Computed properties of LuMn2Al5 (I4/mmm)

LuMn2Al5 was built from ScMn2Al5 (I4/mmm) by replacing Sc by Hf, then replacing Hf by Lu.

The geometry is from r2SCAN (VASP, 500 eV cutoff) under symmetry constraints. Values from PBEsol (VASP) and the machine-learned potential PET-OMat-S follow a separate relaxation.

Computing times, on virtual CPUs of a shared Intel Xeon server
Method | k-points | One run
r2SCAN (VASP) | 8×8×2 | not given
r2SCAN (GPAW) | 8×8×2 | 16 min on 8 CPUs
PBEsol (VASP) | 8×8×2 | not given
MS-B86bl (VASP) | 8×8×2 | not given
PET-OMat-S | n/a | under 1 s on 1 CPU
PBEsol+DMFT (w2dynamics) | 10×10×10 | not given
One run is the wall time to compute the 16-atom cell from scratch, at fixed geometry with those k-points, plus any analysis of its bands, orbitals and charges, which differs between methods. DMFT's k-points and times are for primitive cells, which can have fewer atoms, and one run covers its bands and all the iterations of its loop.

r2SCAN tends to overstate a metal's moments. The formation energy's elemental references include antiferromagnetic fcc Mn. The density of states is a broadened average over interpolated bands, and can be 20% or more from the value at the Fermi level itself. Bulk LuMn2Al5 was computed with one antiparallel order, which can lower its symmetry. At its relaxed geometry under PBEsol, the parallel order ends about 20 meV per magnetic atom higher, and no other order was tried. That test may not hold for r2SCAN, which finds much larger moments.

Method | Formation energy (eV/atom) | Volume per atom (Å³) | Bulk modulus (GPa) | Density of states within 0.4 eV of E_F (states/eV per atom)
r2SCAN | −0.372 | 15.99 | n/a | 0.37
PBEsol | −0.326 | 15.32 | n/a | 0.44
PET-OMat-S | −0.321 | 15.86 | 94 | n/a

It has no band gap in r2SCAN, and the states at the Fermi level are mainly Mn d. Dynamical mean-field theory (PBEsol+DMFT in w2dynamics; U = 6 eV and J = 0.76 eV on Mn d; no 4f states) describes the paramagnet at 600 K. Such results depend on U and J. The paramagnet is a bad metal, in which d electrons of Mn scatter too strongly to form quasiparticles, so it has no mass enhancement. It has unscreened d moments of up to 2.6 μB.

At 0 K, PET-OMat-S finds no imaginary vibration in a supercell of 64 atoms.

data_LuMn2Al5
_symmetry_space_group_name_H-M 'I4/mmm'
_symmetry_Int_Tables_number 139
_cell_length_a 4.029
_cell_length_b 4.029
_cell_length_c 15.755
_cell_angle_alpha 90
_cell_angle_beta 90
_cell_angle_gamma 90
loop_
_atom_site_label
_atom_site_fract_x
_atom_site_fract_y
_atom_site_fract_z
Al1 0 0 0.5
Al2 0 0.5 0.1394
Lu1 0 0 0
Mn1 0 0 0.242